Li2CoHfF8 (I-4)

The starting structure is that of Li2CaHfF8 (I-4), with Ca replaced by Co.

VASP relaxed the atoms and the lattice in PBE+U, with PBE PAW potentials (Li_sv, F, Co, Hf_pv), a 520 eV cutoff, Gaussian smearing of 0.05 eV, U = 3.32 eV on Co d and 6×6×6 k-points along the computed cell's own vectors. r2SCAN was run once at that geometry, with no U, from the same starting spins. The spins are collinear and spin–orbit coupling is left out, so no moment has an orbital part. An atom's moment is the part within a sphere round it, so the atoms' moments needn't add up to the cell's. In a test, such moments on V to Ni lay typically 0.2 to 0.4 μB from measured ordered moments. In a test, a search of spin orders like the one below ended with antiparallel spins for three in four known antiferromagnets, and with parallel ones for seven in eight ferromagnets.

Computing times, on virtual CPUs of a shared Intel Xeon server
Method | k-points | Work | Runs | Total CPU time
PBE+U (VASP) | 6×6×6 | 1 cell of 12 atoms, relaxed | 7 | 2.5 h
r2SCAN (VASP) | 6×6×6 | 1 cell of 12 atoms, fixed geometry | 1 | 52 min
A total includes any relaxation, mostly from another method's geometry, and further runs for band edges, spin states, other properties or references, whose cells and meshes can differ.

The PBE+U formation energy is against the pure elements, each relaxed by the same method but with no U on Co. It includes the fitted corrections of Wang et al. (2021) that the Materials Project uses: −0.462 eV for each F and −1.638 eV for each Co. In a test on known compounds, such values lay typically 0.05 eV per atom from measured enthalpies, and over 0.18 in one case of ten. It doesn't show whether the crystal is stable against other compounds.

The crystal is tetragonal, I-4 (No. 82), with a = 5.029 Å, c = 10.382 Å. These and the sites are of the conventional cell, and the computed one has 12 atoms.

Element | Site | Position | Spin moment in PBE+U (μB) | Spin moment in r2SCAN (μB)
Li | 2c | 0, 1/2, 1/4 | 0.00 | 0.00
Li | 2a | 0, 0, 0 | 0.00 | 0.00
F | 8g | 0.2635, 0.2924, 0.1749 | 0.01 | 0.01
F | 8g | 0.3161, 0.2008, 0.4153 | 0.02 | 0.03
Co | 2b | 0, 0, 1/2 | 2.81 | 2.79
Hf | 2d | 1/2, 0, 1/4 | 0.00 | 0.00

Net spin moment of the 12-atom cell: PBE+U gives 3.00 μB, r2SCAN gives 3.00 μB
Formation energy: PBE+U gives −3.399 eV/atom
Volume: PBE+U gives 10.94 Å³ per atom

In PBE+U the state given has parallel spins, and a gap at the computed k-points. Its spins started with sizes of 4 μB on Co. The crystal was first relaxed from a start with parallel spins, and two other patterns of signs were then tried at that geometry. The first state is the one given. The nearest other had antiparallel spins that cancel, and lay within 1 meV per atom of Co of it, above or below. So small a difference leaves the true order open. The relaxation kept the symmetry of the atoms and their starting spins. Any distortions of under 0.02 Å were then averaged out.